Relaxed structures: GeSiO4

One point defect at a time was put into GeSiO4: O vacancy (site 4 of 4); Si-on-Ge antisite. The perfect cell has 24 atoms. Its lattice was held, and the atoms relaxed.

A neutral O vacancy (site 4 of 4) in GeSiO4 (Pc), 24-atom cell, relaxed in r2SCAN (VASP):
23
Lattice="-4.8711 0 -5.1213 5.3373 0 -5.1533 -5.1042 -7.0507 0.016" pbc="T T T"
O -3.774 -5.686 -8.201
Ge -4.775 -4.266 -7.942
Si -2.293 -6.185 -7.775
O -1.304 -4.899 -7.847
O -6.952 -6.814 -6.269
O -2.292 -6.83 -6.295
O -4.355 -3.799 -6.3
O 0.693 -4.049 -5.986
O -3.845 -1.18 -5.401
O -1.415 -2.232 -5.309
Ge -4.843 -2.582 -5.152
Si -2.27 -0.856 -5.171
Si 2.725 -0.893 -5.147
O 1.206 -1.432 -5.007
Ge 0.17 -2.828 -4.835
O -2.028 -0.259 -3.689
O 3.169 -0.229 -3.741
O -4.586 -3.126 -3.516
O -3.965 -5.872 -2.824
O -1.571 -4.809 -2.803
Si -2.383 -6.196 -2.612
Ge -4.965 -4.484 -2.486
O -1.629 -2.142 -0.326

A neutral O vacancy (site 4 of 4) in GeSiO4 (Pc), 24-atom cell, relaxed in PBEsol (VASP):
23
Lattice="-4.8887 0 -5.1394 5.3402 0 -5.156 -5.1145 -7.0829 0.0083" pbc="T T T"
O -3.795 -5.71 -8.23
Ge -4.795 -4.286 -7.966
O -1.318 -4.914 -7.868
Si -2.307 -6.211 -7.793
O -2.309 -6.858 -6.306
O -6.976 -6.841 -6.287
O -4.364 -3.819 -6.321
O 0.693 -4.069 -6
O -3.868 -1.186 -5.42
O -1.428 -2.25 -5.325
Ge -4.861 -2.598 -5.174
Si -2.284 -0.865 -5.183
Si 2.724 -0.9 -5.149
O 1.195 -1.437 -5.004
Ge 0.162 -2.843 -4.85
O -2.035 -0.267 -3.693
O 3.177 -0.234 -3.739
O -4.596 -3.133 -3.53
O -3.982 -5.896 -2.842
O -1.581 -4.823 -2.812
Si -2.393 -6.22 -2.62
Ge -4.978 -4.5 -2.503
O -1.636 -2.161 -0.334

A neutral Si-on-Ge antisite in GeSiO4 (Pc), 24-atom cell, relaxed in r2SCAN (VASP):
24
Lattice="-4.8711 0 -5.1213 5.3373 0 -5.1533 -5.1042 -7.0507 0.016" pbc="T T T"
O -3.773 -5.772 -8.078
O -1.319 -4.845 -7.923
Si -2.231 -6.182 -7.788
Ge -4.781 -4.421 -7.656
O -6.993 -6.785 -6.294
O -2.05 -6.791 -6.307
O -4.487 -4.076 -5.969
O 0.544 -3.965 -5.906
O -3.778 -1.314 -5.46
O -1.266 -2.135 -5.359
O 1.249 -1.417 -5.402
Si -2.245 -0.858 -5.21
Si 2.763 -0.886 -5.228
Ge -4.83 -2.631 -5.05
Si 0.241 -2.625 -5.041
O 2.99 -0.268 -3.756
O -2.038 -0.243 -3.735
O 0.438 -2.997 -3.473
O -4.592 -2.995 -3.361
O -1.561 -4.858 -2.862
O -4.016 -5.788 -2.777
Si -2.453 -6.194 -2.637
Ge -5.009 -4.408 -2.422
O -1.588 -2.153 -0.288

A neutral Si-on-Ge antisite in GeSiO4 (Pc), 24-atom cell, relaxed in PBEsol (VASP):
24
Lattice="-4.8887 0 -5.1394 5.3402 0 -5.156 -5.1145 -7.0829 0.0083" pbc="T T T"
O -3.796 -5.801 -8.098
O -1.333 -4.865 -7.952
Si -2.246 -6.209 -7.799
Ge -4.801 -4.441 -7.682
O -7.019 -6.803 -6.302
O -2.055 -6.809 -6.307
O -4.5 -4.094 -5.991
O 0.54 -3.987 -5.93
O -3.805 -1.313 -5.482
O -1.283 -2.149 -5.378
O 1.24 -1.417 -5.414
Si -2.263 -0.864 -5.217
Si 2.763 -0.89 -5.228
Ge -4.85 -2.642 -5.075
Si 0.233 -2.64 -5.06
O -2.051 -0.26 -3.729
O 2.996 -0.283 -3.743
O 0.44 -3.015 -3.484
O -4.6 -3.006 -3.381
O -1.568 -4.876 -2.872
O -4.031 -5.816 -2.799
Si -2.46 -6.22 -2.639
Ge -5.021 -4.427 -2.448
O -1.596 -2.17 -0.296
